Relaxed structures: Ti4NiAgAl6

One point defect at a time was put into Ti4NiAgAl6: Al vacancy (site 2 of 6); Al vacancy (site 3 of 6). The perfect cell has 24 atoms. Its lattice was held, and the atoms relaxed.

A neutral Al vacancy (site 2 of 6) in Ti4NiAgAl6 (Imm2), 24-atom cell, spin-polarized, relaxed in r2SCAN:
23
Lattice="-3.8991 3.948 0 -3.8991 -3.948 0 -1.9495 -1.974 11.9819" pbc="T T T"
Al -3.902 -1.971 0.129
Al -3.896 1.971 0.129
Al -5.846 0.002 0.152
Al -1.952 -0.002 0.152
Ti -3.899 -3.948 1.973
Ni -5.849 -1.974 1.957
Ni -1.95 -1.974 1.96
Ti -3.899 0 1.987
Al -3.901 -1.954 3.825
Al -3.897 1.954 3.825
Ti -5.858 0.003 3.976
Ti -1.94 -0.003 3.976
Al -3.899 -3.948 5.936
Al -5.849 -1.974 5.968
Al -1.95 -1.974 5.968
Ti -5.855 -3.948 7.909
Ti -5.843 0 7.909
Ag -7.799 -1.982 7.95
Ag -3.898 -1.966 7.95
Al -3.899 -3.948 9.982
Al -3.899 0 9.969
Ti -5.849 -1.974 10.141
Ti -1.95 -1.974 10.148

A neutral Al vacancy (site 2 of 6) in Ti4NiAgAl6 (Imm2), 24-atom cell, spin-polarized, relaxed in PBEsol:
23
Lattice="-3.8825 3.9312 0 -3.8825 -3.9312 0 -1.9412 -1.9656 11.9263" pbc="T T T"
Al -3.885 -1.963 0.131
Al -3.88 1.963 0.131
Al -5.821 0.005 0.15
Al -1.944 -0.005 0.15
Ni -5.824 -1.966 1.936
Ni -1.941 -1.966 1.936
Ti -3.882 -3.931 1.953
Ti -3.882 0 1.974
Al -3.883 -1.943 3.793
Al -3.882 1.943 3.793
Ti -5.851 0.001 3.99
Ti -1.914 -0.001 3.99
Al -3.882 -3.931 5.94
Al -5.824 -1.966 5.956
Al -1.941 -1.966 5.957
Ti -5.85 -3.93 7.88
Ag -7.766 -1.963 7.914
Ag -3.881 -1.968 7.914
Ti -5.797 -0.001 7.88
Al -3.883 -3.931 9.895
Al -3.882 0 9.915
Ti -5.824 -1.966 10.08
Ti -1.941 -1.966 10.085

A neutral Al vacancy (site 3 of 6) in Ti4NiAgAl6 (Imm2), 24-atom cell, relaxed in r2SCAN:
23
Lattice="-3.8991 3.948 0 -3.8991 -3.948 0 -1.9495 -1.974 11.9819" pbc="T T T"
Al -3.898 -1.975 0.135
Al -3.9 1.975 0.135
Al -5.847 -0.004 0.152
Al -1.951 0.004 0.152
Ti -3.899 -3.948 1.965
Ni -5.849 -1.974 1.957
Ni -1.95 -1.974 1.998
Ti -3.899 0 1.967
Al -3.874 -1.975 3.806
Al -3.924 1.975 3.806
Ti -5.846 -0.07 4.007
Ti -1.952 0.07 4.007
Al -3.899 -3.948 5.909
Al -3.899 0 5.914
Al -5.849 -1.974 5.994
Ti -5.845 -4.098 7.87
Ti -5.853 0.15 7.87
Ag -7.71 -1.975 7.979
Ag -3.988 -1.973 7.979
Al -3.899 -3.948 9.955
Al -3.899 0 9.95
Ti -5.849 -1.974 10.175
Ti -1.95 -1.974 10.151

A neutral Al vacancy (site 3 of 6) in Ti4NiAgAl6 (Imm2), 24-atom cell, relaxed in PBEsol:
23
Lattice="-3.8825 3.9312 0 -3.8825 -3.9312 0 -1.9412 -1.9656 11.9263" pbc="T T T"
Al -3.881 -1.967 0.136
Al -3.884 1.967 0.136
Al -5.822 -0.004 0.151
Al -1.943 0.004 0.151
Ti -3.882 -3.931 1.959
Ni -5.824 -1.966 1.959
Ni -1.941 -1.966 1.982
Ti -3.882 0 1.961
Al -3.831 -1.967 3.791
Al -3.934 1.967 3.791
Ti -5.821 -0.087 3.98
Ti -1.944 0.087 3.98
Al -3.882 -3.931 5.893
Al -3.882 0 5.897
Al -5.824 -1.966 5.975
Ti -5.82 -4.078 7.838
Ti -5.828 0.147 7.838
Ag -7.681 -1.967 7.945
Ag -3.967 -1.964 7.945
Al -3.883 -3.931 9.893
Al -3.882 0 9.889
Ti -5.824 -1.966 10.12
Ti -1.941 -1.966 10.096
